Relaxed structures: PdNiGaAl

In PdNiGaAl, every Pd atom was replaced by Cu, Zn or Ag. Each began in the structure of PdNiGaAl, and the atoms and the lattice relaxed within its symmetry.

PdNiGaAl (P4mm), relaxed in r2SCAN (our DFT code):
{"group": "P4mm", "cell": {"a": 2.942, "c": 6.04}, "sites": [["Al", "1b", 0.5, 0.5, 0.2291], ["Ga", "1b", 0.5, 0.5, 0.7711], ["Ni", "1a", 0, 0, 0.9985], ["Pd", "1a", 0, 0, 0.4929]]}

PdNiGaAl (P4mm), relaxed in LDA (GPAW):
{"group": "P4mm", "cell": {"a": 2.909, "c": 5.977}, "sites": [["Al", "1b", 0.5, 0.5, 0.2292], ["Ga", "1b", 0.5, 0.5, 0.7702], ["Ni", "1a", 0, 0, 0.9983], ["Pd", "1a", 0, 0, 0.4939]]}

PdNiGaAl (P4mm), relaxed in SCAN (VASP):
{"group": "P4mm", "cell": {"a": 2.937, "c": 5.974}, "sites": [["Al", "1b", 0.5, 0.5, 0.2311], ["Ga", "1b", 0.5, 0.5, 0.7714], ["Ni", "1a", 0, 0, 0.9993], ["Pd", "1a", 0, 0, 0.4899]]}

PdNiGaAl (P4mm), relaxed in MS0 (VASP):
{"group": "P4mm", "cell": {"a": 2.941, "c": 5.972}, "sites": [["Al", "1b", 0.5, 0.5, 0.2305], ["Ga", "1b", 0.5, 0.5, 0.7694], ["Ni", "1a", 0, 0, 0.9984], ["Pd", "1a", 0, 0, 0.4933]]}

PdNiGaAl (P4mm), relaxed in HSE06 (our DFT code):
{"group": "P4mm", "cell": {"a": 2.944, "c": 6.058}, "sites": [["Al", "1b", 0.5, 0.5, 0.2279], ["Ga", "1b", 0.5, 0.5, 0.7721], ["Ni", "1a", 0, 0, 0.9999], ["Pd", "1a", 0, 0, 0.4916]]}

CuNiGaAl (P4mm), relaxed in PBEsol (our DFT code):
{"group": "P4mm", "cell": {"a": 2.903, "c": 5.848}, "sites": [["Al", "1b", 0.5, 0.5, 0.2357], ["Cu", "1a", 0, 0, 0.4953], ["Ga", "1b", 0.5, 0.5, 0.7585], ["Ni", "1a", 0, 0, 0.0021]]}

CuNiGaAl (P4mm), relaxed in LDA (GPAW):
{"group": "P4mm", "cell": {"a": 2.875, "c": 5.794}, "sites": [["Al", "1b", 0.5, 0.5, 0.2358], ["Cu", "1a", 0, 0, 0.4941], ["Ga", "1b", 0.5, 0.5, 0.7589], ["Ni", "1a", 0, 0, 0.0028]]}

CuNiGaAl (P4mm), relaxed in SCAN (VASP):
{"group": "P4mm", "cell": {"a": 2.899, "c": 5.794}, "sites": [["Al", "1b", 0.5, 0.5, 0.2357], ["Cu", "1a", 0, 0, 0.4922], ["Ga", "1b", 0.5, 0.5, 0.7591], ["Ni", "1a", 0, 0, 0.0045]]}

CuNiGaAl (P4mm), relaxed in MS0 (VASP):
{"group": "P4mm", "cell": {"a": 2.907, "c": 5.802}, "sites": [["Al", "1b", 0.5, 0.5, 0.2355], ["Cu", "1a", 0, 0, 0.494], ["Ga", "1b", 0.5, 0.5, 0.7605], ["Ni", "1a", 0, 0, 0.0017]]}

CuNiGaAl (P4mm), relaxed in HSE06 (our DFT code):
{"group": "P4mm", "cell": {"a": 2.945, "c": 5.793}, "sites": [["Al", "1b", 0.5, 0.5, 0.2328], ["Cu", "1a", 0, 0, 0.494], ["Ga", "1b", 0.5, 0.5, 0.7602], ["Ni", "1a", 0, 0, 0.0046]]}

ZnNiGaAl (P4mm), unstable to distortion according to a learned potential, relaxed in PBEsol (our DFT code):
{"group": "P4mm", "cell": {"a": 3.194, "c": 5.257}, "sites": [["Al", "1b", 0.5, 0.5, 0.2321], ["Ga", "1b", 0.5, 0.5, 0.756], ["Ni", "1a", 0, 0, 0.0051], ["Zn", "1a", 0, 0, 0.4984]]}

ZnNiGaAl (P4mm), unstable to distortion according to a learned potential, relaxed in LDA (GPAW):
{"group": "P4mm", "cell": {"a": 3.159, "c": 5.213}, "sites": [["Al", "1b", 0.5, 0.5, 0.2327], ["Ga", "1b", 0.5, 0.5, 0.7557], ["Ni", "1a", 0, 0, 0.0054], ["Zn", "1a", 0, 0, 0.4978]]}

ZnNiGaAl (P4mm), unstable to distortion according to a learned potential, relaxed in SCAN (VASP):
{"group": "P4mm", "cell": {"a": 3.166, "c": 5.285}, "sites": [["Al", "1b", 0.5, 0.5, 0.2306], ["Ga", "1b", 0.5, 0.5, 0.7565], ["Ni", "1a", 0, 0, 0.0072], ["Zn", "1a", 0, 0, 0.4973]]}

ZnNiGaAl (P4mm), unstable to distortion according to a learned potential, relaxed in MS0 (VASP):
{"group": "P4mm", "cell": {"a": 3.186, "c": 5.273}, "sites": [["Al", "1b", 0.5, 0.5, 0.2324], ["Ga", "1b", 0.5, 0.5, 0.7573], ["Ni", "1a", 0, 0, 0.0058], ["Zn", "1a", 0, 0, 0.4961]]}

ZnNiGaAl (P4mm), unstable to distortion according to a learned potential, relaxed in HSE06 (our DFT code):
{"group": "P4mm", "cell": {"a": 3.199, "c": 5.349}, "sites": [["Al", "1b", 0.5, 0.5, 0.2293], ["Ga", "1b", 0.5, 0.5, 0.7576], ["Ni", "1a", 0, 0, 0.0074], ["Zn", "1a", 0, 0, 0.4973]]}

AgNiGaAl (P4mm), relaxed in PBEsol (our DFT code):
{"group": "P4mm", "cell": {"a": 2.905, "c": 6.601}, "sites": [["Ag", "1a", 0, 0, 0.4931], ["Al", "1b", 0.5, 0.5, 0.2099], ["Ga", "1b", 0.5, 0.5, 0.7866], ["Ni", "1a", 0, 0, 0.002]]}

AgNiGaAl (P4mm), relaxed in LDA (GPAW):
{"group": "P4mm", "cell": {"a": 2.872, "c": 6.544}, "sites": [["Ag", "1a", 0, 0, 0.4939], ["Al", "1b", 0.5, 0.5, 0.2101], ["Ga", "1b", 0.5, 0.5, 0.786], ["Ni", "1a", 0, 0, 0.0017]]}

AgNiGaAl (P4mm), relaxed in SCAN (VASP):
{"group": "P4mm", "cell": {"a": 2.908, "c": 6.537}, "sites": [["Ag", "1a", 0, 0, 0.4899], ["Al", "1b", 0.5, 0.5, 0.21], ["Ga", "1b", 0.5, 0.5, 0.7892], ["Ni", "1a", 0, 0, 0.0026]]}

AgNiGaAl (P4mm), relaxed in MS0 (VASP):
{"group": "P4mm", "cell": {"a": 2.92, "c": 6.493}, "sites": [["Ag", "1a", 0, 0, 0.4927], ["Al", "1b", 0.5, 0.5, 0.2114], ["Ga", "1b", 0.5, 0.5, 0.787], ["Ni", "1a", 0, 0, 0.0006]]}

AgNiGaAl (P4mm), relaxed in HSE06 (our DFT code):
{"group": "P4mm", "cell": {"a": 2.882, "c": 6.849}, "sites": [["Ag", "1a", 0, 0, 0.4929], ["Al", "1b", 0.5, 0.5, 0.205], ["Ga", "1b", 0.5, 0.5, 0.7909], ["Ni", "1a", 0, 0, 0.0029]]}

CuNiGaAl (P4mm), held on the lattice of PdNiGaAl, relaxed in r2SCAN (our DFT code):
{"group": "P4mm", "cell": {"a": 2.943, "c": 6.039}, "sites": [["Al", "1b", 0.5, 0.5, 0.2334], ["Cu", "1a", 0, 0, 0.4945], ["Ga", "1b", 0.5, 0.5, 0.761], ["Ni", "1a", 0, 0, 0.0028]]}

CuNiGaAl (P4mm), held on the lattice of PdNiGaAl, relaxed in PBEsol (our DFT code):
{"group": "P4mm", "cell": {"a": 2.94, "c": 6.005}, "sites": [["Al", "1b", 0.5, 0.5, 0.234], ["Cu", "1a", 0, 0, 0.4948], ["Ga", "1b", 0.5, 0.5, 0.7603], ["Ni", "1a", 0, 0, 0.0026]]}

CuNiGaAl (P4mm), held on the lattice of PdNiGaAl, relaxed in LDA (GPAW):
{"group": "P4mm", "cell": {"a": 2.909, "c": 5.977}, "sites": [["Al", "1b", 0.5, 0.5, 0.2339], ["Cu", "1a", 0, 0, 0.4938], ["Ga", "1b", 0.5, 0.5, 0.7609], ["Ni", "1a", 0, 0, 0.0031]]}

CuNiGaAl (P4mm), held on the lattice of PdNiGaAl, relaxed in SCAN (VASP):
{"group": "P4mm", "cell": {"a": 2.937, "c": 5.973}, "sites": [["Al", "1b", 0.5, 0.5, 0.2337], ["Cu", "1a", 0, 0, 0.4907], ["Ga", "1b", 0.5, 0.5, 0.7606], ["Ni", "1a", 0, 0, 0.0066]]}

CuNiGaAl (P4mm), held on the lattice of PdNiGaAl, relaxed in MS0 (VASP):
{"group": "P4mm", "cell": {"a": 2.941, "c": 5.972}, "sites": [["Al", "1b", 0.5, 0.5, 0.2344], ["Cu", "1a", 0, 0, 0.495], ["Ga", "1b", 0.5, 0.5, 0.7604], ["Ni", "1a", 0, 0, 0.0018]]}

CuNiGaAl (P4mm), held on the lattice of PdNiGaAl, relaxed in HSE06 (our DFT code):
{"group": "P4mm", "cell": {"a": 2.944, "c": 6.059}, "sites": [["Al", "1b", 0.5, 0.5, 0.2296], ["Cu", "1a", 0, 0, 0.4915], ["Ga", "1b", 0.5, 0.5, 0.763], ["Ni", "1a", 0, 0, 0.0075]]}
